Relaxed structures: InB3N4

In InB3N4, every In atom was replaced by Al, Sc or Sb. Each began in the structure of InB3N4, and the atoms and the lattice relaxed within its symmetry.

InB3N4 (Amm2), relaxed in r2SCAN (VASP):
{"group": "Amm2", "cell": {"a": 2.643, "b": 7.093, "c": 8.374}, "sites": [["B", "2b", 0.5, 0, 0.9241], ["B", "4d", 0, 0.1758, 0.2228], ["In", "2b", 0.5, 0, 0.5266], ["N", "2a", 0, 0, 0.3232], ["N", "2a", 0, 0, 0.9285], ["N", "4e", 0.5, 0.2472, 0.676]]}

InB3N4 (Amm2), relaxed in PBEsol (GPAW):
{"group": "Amm2", "cell": {"a": 2.646, "b": 7.143, "c": 8.142}, "sites": [["B", "2b", 0.5, 0, 0.9127], ["B", "4d", 0, 0.1768, 0.2206], ["In", "2b", 0.5, 0, 0.5257], ["N", "2a", 0, 0, 0.3197], ["N", "2a", 0, 0, 0.9387], ["N", "4e", 0.5, 0.2406, 0.681]]}

InB3N4 (Amm2), relaxed in optB88-vdW (VASP):
{"group": "Amm2", "cell": {"a": 2.651, "b": 7.143, "c": 8.405}, "sites": [["B", "2b", 0.5, 0, 0.9232], ["B", "4d", 0, 0.1757, 0.2227], ["In", "2b", 0.5, 0, 0.527], ["N", "2a", 0, 0, 0.3218], ["N", "2a", 0, 0, 0.9289], ["N", "4e", 0.5, 0.2478, 0.6769]]}

InB3N4 (Amm2), relaxed in MS1 (VASP):
{"group": "Amm2", "cell": {"a": 2.638, "b": 7.153, "c": 8.383}, "sites": [["B", "2b", 0.5, 0, 0.9217], ["B", "4d", 0, 0.1754, 0.2227], ["In", "2b", 0.5, 0, 0.5273], ["N", "2a", 0, 0, 0.3219], ["N", "2a", 0, 0, 0.9292], ["N", "4e", 0.5, 0.2472, 0.6772]]}

AlB3N4 (Amm2), relaxed in r2SCAN (VASP):
{"group": "Amm2", "cell": {"a": 2.669, "b": 6.501, "c": 6.737}, "sites": [["Al", "2b", 0.5, 0, 0.5101], ["B", "2b", 0.5, 0, 0.8669], ["B", "4d", 0, 0.17, 0.1888], ["N", "2a", 0, 0, 0.3414], ["N", "2a", 0, 0, 0.9963], ["N", "4e", 0.5, 0.1975, 0.7039]]}

AlB3N4 (Amm2), relaxed in PBEsol (GPAW):
{"group": "Amm2", "cell": {"a": 2.667, "b": 6.493, "c": 6.749}, "sites": [["Al", "2b", 0.5, 0, 0.5099], ["B", "2b", 0.5, 0, 0.8667], ["B", "4d", 0, 0.1703, 0.188], ["N", "2a", 0, 0, 0.3393], ["N", "2a", 0, 0, 0.9966], ["N", "4e", 0.5, 0.1976, 0.7057]]}

AlB3N4 (Amm2), relaxed in MS1 (VASP):
{"group": "Amm2", "cell": {"a": 2.67, "b": 6.509, "c": 6.742}, "sites": [["Al", "2b", 0.5, 0, 0.5097], ["B", "2b", 0.5, 0, 0.8668], ["B", "4d", 0, 0.17, 0.1885], ["N", "2a", 0, 0, 0.3409], ["N", "2a", 0, 0, 0.9971], ["N", "4e", 0.5, 0.1971, 0.7042]]}

ScB3N4 (Amm2), unstable to distortion according to a learned potential, relaxed in r2SCAN (VASP):
{"group": "Amm2", "cell": {"a": 2.733, "b": 6.658, "c": 7.128}, "sites": [["B", "2b", 0.5, 0, 0.8681], ["B", "4d", 0, 0.1744, 0.1897], ["N", "2a", 0, 0, 0.314], ["N", "2a", 0, 0, 0.9906], ["N", "4e", 0.5, 0.2, 0.7219], ["Sc", "2b", 0.5, 0, 0.5039]]}

ScB3N4 (Amm2), unstable to distortion according to a learned potential, relaxed in PBEsol (GPAW):
{"group": "Amm2", "cell": {"a": 2.727, "b": 6.62, "c": 7.06}, "sites": [["B", "2b", 0.5, 0, 0.8672], ["B", "4d", 0, 0.1745, 0.1879], ["N", "2a", 0, 0, 0.3151], ["N", "2a", 0, 0, 0.9923], ["N", "4e", 0.5, 0.1998, 0.723], ["Sc", "2b", 0.5, 0, 0.5038]]}

ScB3N4 (Amm2), unstable to distortion according to a learned potential, relaxed in MS1 (VASP):
{"group": "Amm2", "cell": {"a": 2.738, "b": 6.67, "c": 7.14}, "sites": [["B", "2b", 0.5, 0, 0.8679], ["B", "4d", 0, 0.1744, 0.1893], ["N", "2a", 0, 0, 0.3128], ["N", "2a", 0, 0, 0.9913], ["N", "4e", 0.5, 0.1998, 0.7228], ["Sc", "2b", 0.5, 0, 0.5039]]}

SbB3N4 (Amm2), unstable to distortion according to a learned potential, relaxed in r2SCAN (VASP):
{"group": "Amm2", "cell": {"a": 2.616, "b": 7.057, "c": 10.751}, "sites": [["B", "2b", 0.5, 0, 0.9311], ["B", "4d", 0, 0.1792, 0.2141], ["N", "2a", 0, 0, 0.2746], ["N", "2a", 0, 0, 0.9347], ["N", "4e", 0.5, 0.2311, 0.6835], ["Sb", "2b", 0.5, 0, 0.5645]]}

SbB3N4 (Amm2), unstable to distortion according to a learned potential, relaxed in PBEsol (GPAW):
{"group": "Amm2", "cell": {"a": 2.62, "b": 7.029, "c": 10.333}, "sites": [["B", "2b", 0.5, 0, 0.9274], ["B", "4d", 0, 0.1795, 0.2157], ["N", "2a", 0, 0, 0.2804], ["N", "2a", 0, 0, 0.9338], ["N", "4e", 0.5, 0.2313, 0.6838], ["Sb", "2b", 0.5, 0, 0.5594]]}

SbB3N4 (Amm2), unstable to distortion according to a learned potential, relaxed in optB88-vdW (VASP):
{"group": "Amm2", "cell": {"a": 2.627, "b": 7.06, "c": 10.5}, "sites": [["B", "2b", 0.5, 0, 0.9298], ["B", "4d", 0, 0.1791, 0.2154], ["N", "2a", 0, 0, 0.2795], ["N", "2a", 0, 0, 0.9344], ["N", "4e", 0.5, 0.2329, 0.6836], ["Sb", "2b", 0.5, 0, 0.5582]]}

SbB3N4 (Amm2), unstable to distortion according to a learned potential, relaxed in MS1 (VASP):
{"group": "Amm2", "cell": {"a": 2.614, "b": 7.083, "c": 11.078}, "sites": [["B", "2b", 0.5, 0, 0.931], ["B", "4d", 0, 0.1785, 0.2132], ["N", "2a", 0, 0, 0.2725], ["N", "2a", 0, 0, 0.9343], ["N", "4e", 0.5, 0.2323, 0.6838], ["Sb", "2b", 0.5, 0, 0.5681]]}
